Relaxed structures from a DFT study of K on Al's site in Al2O3 (R-3c)

They can include metastable forms and reference structures, such as a clean host or a free molecule. Learned potentials proposed many of the starting structures, and made any amorphous part.

A periodic cell (Al31KO48, charge -2), relaxed in r2SCAN:
80
Lattice="-4.7595 -8.2436 0 -9.5189 0 0 -4.7595 -2.7479 -8.6638" pbc="T T T"
Al -14.275 -8.247 -8.429
Al -9.508 -8.19 -8.424
Al -11.849 -4.159 -8.424
Al -7.188 -4.146 -8.425
O -13.466 -9.569 -7.564
O -8.36 -9.227 -7.613
O -11.156 -8.374 -7.576
O -15.824 -8.285 -7.565
O -13.535 -6.885 -7.564
O -8.758 -6.7 -7.593
O -10.935 -5.553 -7.593
O -6.202 -5.482 -7.575
O -13.32 -4.637 -7.614
O -8.851 -4.24 -7.593
O -11.187 -2.636 -7.575
O -6.864 -2.632 -7.614
K -4.755 -2.754 -7.224
Al -11.908 -6.893 -6.741
Al -7.111 -6.874 -6.741
Al -9.528 -2.729 -6.74
Al -9.515 -5.498 -6.264
Al -11.892 -9.651 -6.243
Al -16.683 -9.607 -6.243
Al -14.25 -5.481 -6.244
O -15.012 -9.727 -5.388
O -12.625 -8.146 -5.388
O -7.849 -8.102 -5.378
O -15.188 -6.868 -5.389
O -10.429 -6.873 -5.412
O -12.603 -5.643 -5.379
O -7.868 -5.604 -5.411
O -10.25 -4.021 -5.412
O -8.095 -2.753 -5.379
O -10.341 -9.666 -5.299
O -5.495 -4.132 -5.299
O -12.71 -2.7 -5.298
Al -9.523 -8.254 -4.574
Al -14.275 -8.246 -4.573
Al -11.898 -4.117 -4.574
Al -7.127 -4.127 -4.574
Al -4.757 -2.751 -4.251
Al -11.896 -6.873 -4.09
Al -7.135 -6.874 -4.089
Al -9.515 -2.75 -4.09
O -8.8 -6.973 -3.26
O -11.15 -5.378 -3.261
O -8.594 -4.143 -3.26
O -3.819 -4.106 -3.254
O -6.398 -2.884 -3.254
O -4.05 -1.26 -3.254
O -11.005 -8.219 -3.194
O -6.209 -8.247 -3.229
O -13.547 -6.988 -3.229
O -6.415 -5.427 -3.194
O -11.126 -2.846 -3.194
O -8.79 -1.26 -3.23
Al -9.515 -5.499 -2.411
Al -4.728 -5.481 -2.418
Al -7.133 -1.41 -2.418
Al -2.406 -1.363 -2.417
Al -9.543 -8.247 -1.952
Al -11.882 -4.098 -1.953
Al -7.119 -4.149 -1.952
Al -14.275 -8.246 -1.902
O -7.906 -8.358 -1.158
O -12.795 -5.462 -1.159
O -7.845 -2.677 -1.16
O -10.253 -6.754 -1.097
O -8.06 -5.51 -1.098
O -10.233 -4.234 -1.098
O -5.473 -4.239 -1.084
O -3.109 -2.63 -1.084
O -5.685 -1.384 -1.085
O -12.643 -8.356 -1.021
O -5.479 -6.78 -1.022
O -10.424 -1.361 -1.022
Al -7.202 -6.895 -0.227
Al -11.882 -6.803 -0.228
Al -9.462 -2.797 -0.228
Al -4.756 -2.75 -0.236

A periodic cell (Al31KO48, atomic moments summing to 1.8 μB), relaxed in r2SCAN:
80
Lattice="-4.7595 -8.2436 0 -9.5189 0 0 -4.7595 -2.7479 -8.6638" pbc="T T T"
Al -14.277 -8.249 -8.477
Al -9.523 -8.154 -8.453
Al -11.815 -4.168 -8.454
Al -7.211 -4.169 -8.452
O -8.331 -9.224 -7.614
O -11.154 -8.374 -7.578
O -8.759 -6.708 -7.593
O -10.941 -5.546 -7.592
O -6.201 -5.477 -7.577
O -13.334 -4.679 -7.612
O -8.84 -4.234 -7.591
O -11.193 -2.638 -7.576
O -6.879 -2.596 -7.617
O -13.432 -9.576 -7.541
O -15.853 -8.307 -7.54
O -13.545 -6.855 -7.535
K -4.749 -2.765 -7.248
Al -11.876 -6.89 -6.711
Al -7.13 -6.848 -6.711
Al -9.539 -2.754 -6.71
Al -9.515 -5.498 -6.252
Al -16.648 -9.621 -6.189
Al -11.895 -9.612 -6.191
Al -14.279 -5.509 -6.189
O -14.995 -9.728 -5.387
O -12.631 -8.13 -5.385
O -7.85 -8.111 -5.385
O -15.198 -6.884 -5.386
O -10.429 -6.872 -5.409
O -12.609 -5.64 -5.383
O -7.868 -5.605 -5.409
O -10.248 -4.02 -5.409
O -8.085 -2.75 -5.387
O -10.319 -9.67 -5.326
O -5.501 -4.117 -5.321
O -12.721 -2.718 -5.322
Al -9.52 -8.251 -4.57
Al -14.274 -8.248 -4.554
Al -11.896 -4.123 -4.571
Al -7.132 -4.126 -4.57
Al -4.754 -2.751 -4.236
Al -11.896 -6.87 -4.076
Al -7.138 -6.877 -4.077
Al -9.511 -2.75 -4.078
O -8.798 -6.977 -3.256
O -11.155 -5.377 -3.257
O -8.593 -4.137 -3.258
O -3.82 -4.108 -3.257
O -6.397 -2.88 -3.26
O -4.049 -1.261 -3.258
O -11.003 -8.219 -3.193
O -6.208 -8.246 -3.223
O -13.547 -6.989 -3.222
O -6.415 -5.427 -3.195
O -11.126 -2.846 -3.193
O -8.79 -1.259 -3.224
Al -9.515 -5.498 -2.442
Al -4.73 -5.475 -2.433
Al -7.129 -1.412 -2.435
Al -2.411 -1.365 -2.435
Al -9.532 -8.254 -1.959
Al -11.895 -4.105 -1.958
Al -7.119 -4.134 -1.961
Al -14.276 -8.245 -1.919
O -7.895 -8.35 -1.141
O -10.237 -6.758 -1.089
O -12.795 -5.476 -1.142
O -8.068 -5.49 -1.091
O -10.245 -4.246 -1.089
O -5.476 -4.233 -1.092
O -7.857 -2.671 -1.144
O -3.11 -2.631 -1.09
O -5.681 -1.385 -1.09
O -12.66 -8.373 -1.001
O -5.459 -6.783 -1.004
O -10.432 -1.338 -1.001
Al -11.868 -6.855 -0.287
Al -7.169 -6.852 -0.287
Al -9.518 -2.784 -0.289
Al -4.754 -2.75 -0.248

A periodic cell (Al31KO48, charge +2, atomic moments summing to 3.6 μB), relaxed in r2SCAN:
80
Lattice="-4.7595 -8.2436 0 -9.5189 0 0 -4.7595 -2.7479 -8.6638" pbc="T T T"
Al -14.274 -8.247 -8.49
Al -9.525 -8.136 -8.471
Al -11.795 -4.168 -8.467
Al -7.227 -4.19 -8.47
O -8.296 -9.218 -7.625
O -11.142 -8.398 -7.568
O -8.761 -6.715 -7.594
O -10.947 -5.548 -7.595
O -6.191 -5.462 -7.567
O -13.348 -4.683 -7.627
O -8.843 -4.237 -7.594
O -11.209 -2.636 -7.571
O -6.902 -2.588 -7.623
O -13.425 -9.605 -7.529
O -15.868 -8.302 -7.524
O -13.525 -6.841 -7.528
K -4.758 -2.741 -7.223
Al -11.85 -6.892 -6.705
Al -7.143 -6.825 -6.705
Al -9.558 -2.783 -6.703
Al -9.518 -5.498 -6.252
Al -16.615 -9.612 -6.181
Al -11.943 -9.592 -6.19
Al -14.275 -5.551 -6.194
O -14.985 -9.73 -5.386
O -12.639 -8.12 -5.387
O -7.859 -8.12 -5.394
O -15.207 -6.889 -5.386
O -10.427 -6.876 -5.408
O -12.611 -5.63 -5.395
O -7.868 -5.601 -5.409
O -10.251 -4.023 -5.407
O -8.085 -2.751 -5.395
O -10.341 -9.681 -5.302
O -5.489 -4.132 -5.288
O -12.733 -2.711 -5.311
Al -9.504 -8.221 -4.55
Al -11.882 -4.14 -4.557
Al -7.174 -4.12 -4.559
Al -14.277 -8.247 -4.541
Al -4.738 -2.757 -4.156
Al -11.899 -6.867 -4.074
Al -7.135 -6.881 -4.079
Al -9.513 -2.747 -4.071
O -8.79 -6.977 -3.254
O -11.157 -5.382 -3.256
O -8.592 -4.133 -3.251
O -3.816 -4.115 -3.259
O -6.397 -2.868 -3.275
O -4.043 -1.26 -3.265
O -10.998 -8.227 -3.204
O -6.21 -8.241 -3.224
O -13.544 -6.987 -3.224
O -6.402 -5.411 -3.211
O -11.132 -2.844 -3.2
O -8.79 -1.261 -3.224
Al -9.517 -5.498 -2.454
Al -4.717 -5.48 -2.432
Al -7.134 -1.409 -2.433
Al -2.405 -1.361 -2.434
Al -11.894 -4.107 -1.952
Al -9.526 -8.252 -1.949
Al -14.275 -8.245 -1.933
Al -7.125 -4.13 -1.949
O -7.889 -8.349 -1.14
O -10.226 -6.757 -1.087
O -12.793 -5.482 -1.138
O -8.066 -5.486 -1.09
O -10.249 -4.252 -1.085
O -5.479 -4.232 -1.103
O -7.86 -2.666 -1.139
O -3.113 -2.636 -1.097
O -5.678 -1.382 -1.1
O -12.665 -8.382 -1.002
O -5.442 -6.783 -1.001
O -10.439 -1.323 -0.997
Al -11.859 -6.878 -0.335
Al -7.15 -6.844 -0.335
Al -9.538 -2.775 -0.332
Al -4.757 -2.749 -0.259

A periodic cell (Al31KO48, charge +4, atomic moments summing to 1.8 μB), relaxed in r2SCAN:
80
Lattice="-4.7595 -8.2436 0 -9.5189 0 0 -4.7595 -2.7479 -8.6638" pbc="T T T"
Al -7.322 -4.271 -8.566
Al -14.251 -8.171 -8.503
Al -9.571 -8.168 -8.391
Al -11.784 -4.154 -8.422
O -12.169 -10.415 -7.709
O -15.791 -8.27 -7.581
O -8.747 -6.755 -7.57
O -10.931 -5.534 -7.563
O -6.204 -5.393 -7.585
O -13.339 -4.597 -7.557
O -8.822 -4.277 -7.578
O -13.469 -9.714 -7.492
O -8.425 -9.475 -7.485
O -11.113 -8.335 -7.458
O -13.505 -6.76 -7.522
K -5.31 -2.886 -7.493
O -11.131 -2.623 -7.537
Al -11.844 -6.85 -6.679
Al -7.094 -6.766 -6.731
Al -9.545 -2.889 -6.623
Al -16.365 -9.348 -6.263
O -3.593 -2.108 -6.297
Al -9.488 -5.552 -6.237
Al -11.874 -9.505 -6.067
Al -14.244 -5.468 -6.109
O -7.784 -8.063 -5.407
O -15.166 -6.857 -5.385
O -12.569 -5.605 -5.352
O -7.841 -5.59 -5.403
O -10.25 -4.052 -5.378
O -8.034 -2.742 -5.379
O -14.936 -9.737 -5.345
O -10.275 -9.695 -5.262
O -12.64 -8.091 -5.349
O -10.406 -6.874 -5.347
O -5.446 -4.05 -5.27
Al -9.424 -8.223 -4.565
Al -7.134 -4.143 -4.551
Al -14.258 -8.209 -4.503
Al -11.752 -4.312 -4.4
Al -7.103 -6.856 -4.09
Al -11.869 -6.931 -4.032
Al -4.889 -2.793 -4.034
Al -9.462 -2.741 -4.027
O -3.987 -1.338 -3.363
O -3.785 -4.118 -3.278
O -11.159 -2.891 -3.289
O -10.969 -8.288 -3.195
O -6.187 -8.24 -3.228
O -13.517 -6.989 -3.186
O -8.754 -7.008 -3.232
O -6.41 -5.43 -3.162
O -8.591 -4.149 -3.238
O -6.451 -2.883 -3.196
O -8.774 -1.259 -3.19
O -11.158 -5.462 -3.148
Al -2.379 -1.404 -2.51
Al -9.491 -5.523 -2.441
Al -4.725 -5.494 -2.411
Al -7.143 -1.408 -2.358
Al -9.545 -8.284 -1.962
Al -14.236 -8.27 -1.925
Al -11.899 -4.163 -1.858
Al -7.132 -4.109 -1.928
O -7.888 -8.433 -1.216
O -10.185 -6.775 -1.064
O -8.073 -5.473 -1.066
O -5.486 -4.278 -1.077
O -10.237 -4.227 -1.086
O -7.863 -2.659 -1.082
O -3.157 -2.693 -1.127
O -5.661 -1.403 -1.081
O -12.639 -8.388 -0.965
O -5.428 -6.824 -0.99
O -12.814 -5.533 -1.007
O -10.472 -1.354 -1.035
Al -7.138 -6.883 -0.688
Al -11.808 -6.895 -0.27
Al -9.526 -2.762 -0.29
Al -4.797 -2.798 -0.236

A periodic cell (Al31KO48, charge -1, atomic moments summing to 0.9 μB), relaxed in r2SCAN:
80
Lattice="-4.7595 -8.2436 0 -9.5189 0 0 -4.7595 -2.7479 -8.6638" pbc="T T T"
Al -14.283 -8.252 -8.452
Al -11.811 -4.16 -8.453
Al -9.518 -8.174 -8.434
Al -7.195 -4.141 -8.432
O -13.451 -9.561 -7.558
O -8.376 -9.233 -7.603
O -11.158 -8.361 -7.578
O -15.841 -8.29 -7.558
O -8.762 -6.698 -7.593
O -10.939 -5.545 -7.592
O -6.195 -5.476 -7.574
O -13.312 -4.688 -7.607
O -8.844 -4.229 -7.593
O -11.195 -2.638 -7.574
O -6.832 -2.606 -7.615
O -13.539 -6.856 -7.547
K -4.713 -2.812 -7.27
Al -11.884 -6.893 -6.718
Al -7.126 -6.864 -6.73
Al -9.53 -2.729 -6.729
Al -9.512 -5.492 -6.258
Al -16.677 -9.61 -6.219
Al -11.883 -9.638 -6.231
Al -14.279 -5.509 -6.195
O -15.01 -9.728 -5.389
O -12.625 -8.142 -5.389
O -7.851 -8.103 -5.379
O -15.196 -6.882 -5.384
O -10.428 -6.868 -5.408
O -12.61 -5.642 -5.379
O -7.866 -5.604 -5.412
O -10.249 -4.018 -5.412
O -8.09 -2.749 -5.384
O -10.321 -9.673 -5.323
O -5.498 -4.125 -5.311
O -12.715 -2.711 -5.312
Al -14.274 -8.253 -4.564
Al -9.522 -8.254 -4.577
Al -11.896 -4.117 -4.571
Al -7.13 -4.125 -4.574
Al -4.755 -2.75 -4.249
Al -11.896 -6.872 -4.081
Al -7.139 -6.876 -4.08
Al -9.515 -2.75 -4.086
O -8.801 -6.976 -3.257
O -11.154 -5.377 -3.259
O -8.595 -4.139 -3.258
O -3.821 -4.108 -3.256
O -6.4 -2.882 -3.258
O -4.05 -1.259 -3.256
O -11.004 -8.222 -3.197
O -6.209 -8.248 -3.225
O -13.548 -6.989 -3.226
O -6.416 -5.426 -3.195
O -11.127 -2.847 -3.191
O -8.791 -1.26 -3.226
Al -9.517 -5.5 -2.425
Al -4.732 -5.479 -2.421
Al -7.132 -1.411 -2.431
Al -2.41 -1.363 -2.424
Al -9.537 -8.248 -1.955
Al -11.893 -4.102 -1.955
Al -7.12 -4.142 -1.955
Al -14.278 -8.24 -1.911
O -7.9 -8.353 -1.147
O -10.255 -6.756 -1.093
O -12.799 -5.467 -1.149
O -8.068 -5.498 -1.091
O -10.243 -4.244 -1.095
O -5.476 -4.233 -1.086
O -7.854 -2.672 -1.147
O -3.104 -2.627 -1.084
O -5.679 -1.387 -1.091
O -12.654 -8.366 -1.004
O -5.475 -6.777 -1.018
O -10.421 -1.348 -1.008
Al -9.506 -2.797 -0.273
Al -7.188 -6.873 -0.244
Al -11.886 -6.818 -0.241
Al -4.747 -2.75 -0.242

A periodic cell (Al31KO48, charge +1, atomic moments summing to 2.7 μB), relaxed in r2SCAN:
80
Lattice="-4.7595 -8.2436 0 -9.5189 0 0 -4.7595 -2.7479 -8.6638" pbc="T T T"
Al -14.275 -8.246 -8.482
Al -9.532 -8.144 -8.469
Al -11.798 -4.161 -8.469
Al -7.22 -4.19 -8.471
O -8.31 -9.232 -7.623
O -11.156 -8.377 -7.575
O -8.767 -6.718 -7.595
O -10.946 -5.539 -7.596
O -6.202 -5.478 -7.577
O -13.349 -4.676 -7.621
O -8.835 -4.24 -7.595
O -11.188 -2.636 -7.575
O -6.89 -2.586 -7.623
O -13.41 -9.607 -7.537
O -15.873 -8.311 -7.53
O -13.533 -6.823 -7.533
K -4.759 -2.748 -7.205
Al -11.861 -6.882 -6.702
Al -7.144 -6.839 -6.701
Al -9.539 -2.777 -6.7
Al -16.627 -9.628 -6.165
Al -11.905 -9.593 -6.163
Al -14.292 -5.521 -6.167
Al -9.516 -5.5 -6.249
O -14.98 -9.733 -5.388
O -12.638 -8.119 -5.39
O -7.852 -8.119 -5.388
O -15.206 -6.893 -5.388
O -10.433 -6.872 -5.409
O -12.615 -5.633 -5.388
O -7.869 -5.608 -5.409
O -10.245 -4.021 -5.41
O -8.078 -2.75 -5.387
O -10.322 -9.667 -5.321
O -5.504 -4.117 -5.322
O -12.721 -2.721 -5.323
Al -9.519 -8.245 -4.565
Al -11.892 -4.123 -4.569
Al -7.137 -4.129 -4.566
Al -14.275 -8.248 -4.548
Al -4.753 -2.751 -4.217
Al -11.898 -6.863 -4.073
Al -7.142 -6.878 -4.073
Al -9.508 -2.751 -4.073
O -8.8 -6.978 -3.254
O -11.156 -5.373 -3.256
O -8.59 -4.137 -3.255
O -3.818 -4.105 -3.258
O -6.397 -2.881 -3.258
O -4.052 -1.26 -3.259
O -11.003 -8.214 -3.193
O -6.205 -8.245 -3.226
O -13.549 -6.988 -3.224
O -6.417 -5.426 -3.192
O -11.124 -2.846 -3.19
O -8.79 -1.257 -3.224
Al -9.515 -5.497 -2.446
Al -4.726 -5.473 -2.443
Al -7.127 -1.412 -2.444
Al -2.413 -1.362 -2.446
Al -9.527 -8.255 -1.959
Al -11.899 -4.109 -1.96
Al -7.121 -4.13 -1.959
Al -14.275 -8.246 -1.926
O -7.889 -8.349 -1.142
O -10.229 -6.76 -1.084
O -12.796 -5.483 -1.14
O -8.067 -5.486 -1.084
O -10.25 -4.249 -1.084
O -5.477 -4.236 -1.094
O -7.86 -2.666 -1.139
O -3.112 -2.634 -1.095
O -5.68 -1.385 -1.094
O -12.662 -8.38 -1
O -5.447 -6.786 -1
O -10.437 -1.331 -0.998
Al -11.859 -6.875 -0.319
Al -7.152 -6.84 -0.322
Al -9.536 -2.78 -0.32
Al -4.756 -2.752 -0.255

A periodic cell (Al31KO48, charge +3, atomic moments summing to 0.9 μB), relaxed in r2SCAN:
80
Lattice="-4.7595 -8.2436 0 -9.5189 0 0 -4.7595 -2.7479 -8.6638" pbc="T T T"
Al -7.302 -4.278 -8.568
Al -14.252 -8.167 -8.49
Al -9.567 -8.178 -8.384
Al -11.826 -4.144 -8.383
O -12.174 -10.414 -7.707
O -15.813 -8.276 -7.592
O -8.742 -6.764 -7.569
O -10.924 -5.536 -7.566
O -6.214 -5.398 -7.576
O -8.81 -4.284 -7.58
O -11.092 -2.611 -7.564
O -13.471 -9.71 -7.484
O -8.419 -9.505 -7.48
O -11.121 -8.331 -7.468
O -13.529 -6.821 -7.54
O -13.346 -4.505 -7.539
K -5.335 -2.868 -7.443
Al -11.883 -6.847 -6.711
Al -7.087 -6.775 -6.727
Al -9.541 -2.893 -6.635
Al -16.367 -9.368 -6.278
O -3.559 -2.158 -6.294
Al -9.498 -5.563 -6.242
Al -14.216 -5.445 -6.168
Al -11.875 -9.5 -6.065
O -7.785 -8.076 -5.407
O -10.411 -6.88 -5.35
O -15.164 -6.844 -5.391
O -12.567 -5.614 -5.352
O -7.851 -5.598 -5.401
O -10.254 -4.051 -5.385
O -8.042 -2.75 -5.381
O -14.937 -9.733 -5.346
O -10.31 -9.689 -5.256
O -12.644 -8.092 -5.345
O -5.457 -4.066 -5.263
Al -9.441 -8.242 -4.574
Al -7.136 -4.148 -4.553
Al -14.262 -8.199 -4.508
Al -11.76 -4.313 -4.408
Al -7.106 -6.859 -4.095
Al -4.905 -2.777 -4.067
Al -11.866 -6.933 -4.04
Al -9.462 -2.737 -4.031
O -3.986 -1.34 -3.365
O -3.785 -4.108 -3.286
O -11.16 -2.888 -3.294
O -10.968 -8.273 -3.18
O -6.187 -8.239 -3.227
O -13.52 -6.987 -3.188
O -8.756 -7.01 -3.237
O -11.155 -5.455 -3.152
O -6.411 -5.433 -3.159
O -8.592 -4.149 -3.242
O -6.452 -2.884 -3.192
O -8.773 -1.259 -3.189
Al -2.378 -1.404 -2.507
Al -9.49 -5.521 -2.431
Al -4.719 -5.488 -2.416
Al -7.137 -1.401 -2.346
Al -9.55 -8.279 -1.96
Al -14.231 -8.278 -1.912
Al -11.887 -4.159 -1.854
Al -7.132 -4.107 -1.926
O -7.887 -8.43 -1.218
O -10.178 -6.761 -1.069
O -8.068 -5.479 -1.077
O -5.48 -4.28 -1.077
O -10.228 -4.21 -1.084
O -7.849 -2.66 -1.082
O -3.158 -2.693 -1.129
O -5.662 -1.397 -1.072
O -12.624 -8.374 -0.987
O -5.424 -6.824 -0.988
O -12.81 -5.533 -1.011
O -10.467 -1.36 -1.024
Al -7.133 -6.881 -0.679
Al -11.798 -6.898 -0.267
Al -9.47 -2.759 -0.21
Al -4.803 -2.793 -0.235

A periodic cell (Al31KO48, charge +3, atomic moments summing to 2.6 μB), relaxed in r2SCAN:
80
Lattice="-4.7595 -8.2436 0 -9.5189 0 0 -4.7595 -2.7479 -8.6638" pbc="T T T"
Al -14.276 -8.246 -8.498
Al -9.52 -8.129 -8.472
Al -11.791 -4.183 -8.47
Al -7.235 -4.188 -8.472
O -8.29 -9.216 -7.623
O -11.128 -8.399 -7.556
O -8.759 -6.712 -7.595
O -10.942 -5.549 -7.596
O -6.192 -5.451 -7.56
O -13.349 -4.711 -7.624
O -8.844 -4.234 -7.596
O -11.221 -2.648 -7.563
O -6.909 -2.58 -7.624
O -13.427 -9.603 -7.526
O -15.871 -8.297 -7.522
O -13.515 -6.835 -7.519
K -4.755 -2.75 -7.254
Al -11.838 -6.886 -6.701
Al -7.148 -6.818 -6.709
Al -9.559 -2.787 -6.701
Al -9.517 -5.494 -6.257
Al -16.598 -9.59 -6.191
Al -11.963 -9.584 -6.196
Al -14.275 -5.571 -6.192
O -14.984 -9.731 -5.387
O -12.635 -8.111 -5.383
O -7.861 -8.121 -5.394
O -15.211 -6.891 -5.385
O -10.428 -6.871 -5.405
O -12.612 -5.621 -5.387
O -7.871 -5.605 -5.409
O -10.25 -4.02 -5.404
O -8.085 -2.747 -5.394
O -10.349 -9.676 -5.295
O -5.497 -4.144 -5.274
O -12.725 -2.704 -5.307
Al -9.497 -8.203 -4.551
Al -7.201 -4.123 -4.56
Al -14.276 -8.246 -4.541
Al -11.862 -4.152 -4.542
Al -11.904 -6.864 -4.07
Al -7.135 -6.886 -4.08
Al -4.748 -2.77 -4.142
Al -9.513 -2.744 -4.067
O -3.82 -4.117 -3.266
O -6.402 -2.86 -3.289
O -4.032 -1.272 -3.291
O -10.992 -8.236 -3.208
O -6.209 -8.24 -3.225
O -13.543 -6.99 -3.222
O -8.787 -6.98 -3.247
O -11.155 -5.387 -3.248
O -6.395 -5.406 -3.218
O -8.591 -4.131 -3.247
O -11.137 -2.847 -3.202
O -8.792 -1.259 -3.224
Al -9.515 -5.497 -2.454
Al -4.711 -5.485 -2.424
Al -7.144 -1.408 -2.429
Al -2.398 -1.36 -2.429
Al -14.277 -8.244 -1.933
Al -9.528 -8.245 -1.94
Al -11.891 -4.109 -1.943
Al -7.129 -4.131 -1.942
O -7.892 -8.351 -1.146
O -10.231 -6.759 -1.081
O -12.791 -5.482 -1.137
O -8.063 -5.49 -1.09
O -10.246 -4.25 -1.081
O -5.48 -4.231 -1.109
O -7.86 -2.666 -1.145
O -3.114 -2.636 -1.103
O -5.674 -1.384 -1.109
O -12.667 -8.39 -0.998
O -5.441 -6.779 -1.002
O -10.442 -1.318 -0.995
Al -11.868 -6.885 -0.345
Al -7.146 -6.848 -0.345
Al -9.544 -2.766 -0.349
Al -4.754 -2.751 -0.26

A periodic cell (Al31KO48, charge +3, atomic moments summing to 4.4 μB), relaxed in r2SCAN:
80
Lattice="-4.7595 -8.2436 0 -9.5189 0 0 -4.7595 -2.7479 -8.6638" pbc="T T T"
Al -14.274 -8.244 -8.493
Al -9.524 -8.13 -8.475
Al -11.792 -4.179 -8.473
Al -7.235 -4.19 -8.472
O -8.292 -9.217 -7.627
O -11.132 -8.402 -7.558
O -8.76 -6.717 -7.594
O -10.946 -5.55 -7.598
O -6.189 -5.451 -7.562
O -13.35 -4.695 -7.63
O -8.846 -4.237 -7.596
O -11.224 -2.649 -7.557
O -6.911 -2.583 -7.625
O -13.431 -9.607 -7.524
O -15.868 -8.295 -7.525
O -13.514 -6.836 -7.52
K -4.76 -2.741 -7.231
Al -11.839 -6.889 -6.701
Al -7.146 -6.817 -6.709
Al -9.557 -2.79 -6.699
Al -9.517 -5.498 -6.256
Al -16.592 -9.582 -6.192
Al -11.963 -9.587 -6.193
Al -14.275 -5.567 -6.194
O -14.981 -9.732 -5.386
O -12.638 -8.113 -5.384
O -7.86 -8.12 -5.395
O -15.211 -6.891 -5.386
O -10.429 -6.872 -5.405
O -12.613 -5.621 -5.392
O -7.87 -5.604 -5.409
O -10.249 -4.022 -5.404
O -8.083 -2.751 -5.393
O -10.349 -9.675 -5.293
O -5.492 -4.139 -5.28
O -12.715 -2.697 -5.296
Al -9.498 -8.203 -4.552
Al -7.194 -4.126 -4.559
Al -14.277 -8.245 -4.541
Al -11.86 -4.16 -4.542
Al -11.904 -6.866 -4.071
Al -7.135 -6.884 -4.079
Al -4.753 -2.768 -4.141
Al -9.509 -2.745 -4.068
O -3.821 -4.117 -3.27
O -6.404 -2.861 -3.288
O -4.031 -1.274 -3.292
O -10.994 -8.236 -3.206
O -6.209 -8.24 -3.225
O -13.544 -6.989 -3.223
O -8.788 -6.981 -3.248
O -11.156 -5.389 -3.246
O -6.398 -5.407 -3.216
O -8.591 -4.132 -3.247
O -11.139 -2.845 -3.205
O -8.792 -1.259 -3.223
Al -9.515 -5.498 -2.454
Al -4.714 -5.485 -2.428
Al -7.142 -1.408 -2.43
Al -2.398 -1.357 -2.428
Al -14.276 -8.245 -1.933
Al -9.528 -8.245 -1.941
Al -11.891 -4.109 -1.943
Al -7.13 -4.134 -1.941
O -7.893 -8.352 -1.147
O -10.23 -6.76 -1.081
O -12.794 -5.48 -1.139
O -8.064 -5.492 -1.087
O -10.246 -4.25 -1.083
O -5.48 -4.231 -1.11
O -7.859 -2.667 -1.142
O -3.114 -2.638 -1.104
O -5.674 -1.384 -1.109
O -12.665 -8.386 -1
O -5.44 -6.781 -1.001
O -10.442 -1.319 -0.996
Al -11.866 -6.879 -0.345
Al -7.145 -6.852 -0.346
Al -9.543 -2.767 -0.347
Al -4.755 -2.751 -0.261
